Relaxed structures: IrPtAl2

Films of IrPtAl2 with (110) faces were cut to different thicknesses. Each has the bulk's composition, and bare surfaces. The in-plane lattice was held at the bulk's, and all atoms relaxed.

The (110) surface of IrPtAl2 (P4/mmm), 4.1 Å film, relaxed in PBE (VASP):
8
Lattice="6.8038 0 0 0 4.0983 0 0 0 15.049" pbc="T T F"
Pt 0 0 6.517
Ir 3.402 0 6.503
Al 1.765 2.049 6.52
Al 5.039 2.049 6.52
Al 1.765 0 8.529
Al 5.039 0 8.529
Pt 0 2.049 8.532
Ir 3.402 2.049 8.546

The (110) surface of IrPtAl2 (P4/mmm), 6.1 Å film, relaxed in PBE (VASP):
12
Lattice="6.8038 0 0 0 4.0983 0 0 0 17.0979" pbc="T T F"
Al 1.757 2.049 6.416
Al 5.046 2.049 6.416
Pt 0 0 6.598
Ir 3.402 0 6.56
Al 1.767 0 8.549
Al 5.037 0 8.549
Pt 0 2.049 8.549
Ir 3.402 2.049 8.549
Pt 0 0 10.5
Ir 3.402 0 10.538
Al 1.757 2.049 10.682
Al 5.046 2.049 10.682

The (110) surface of IrPtAl2 (P4/mmm), 8.2 Å film, relaxed in PBE (VASP):
16
Lattice="6.8038 0 0 0 4.0983 0 0 0 19.1469" pbc="T T F"
Al 1.74 2.049 6.402
Al 5.064 2.049 6.402
Ir 3.402 0 6.537
Pt 0 0 6.616
Al 1.777 0 8.495
Al 5.027 0 8.495
Pt 0 2.049 8.611
Ir 3.402 2.049 8.581
Pt 0 0 10.536
Ir 3.402 0 10.566
Al 1.777 2.049 10.652
Al 5.027 2.049 10.652
Pt 0 2.049 12.531
Ir 3.402 2.049 12.61
Al 1.74 0 12.745
Al 5.064 0 12.745
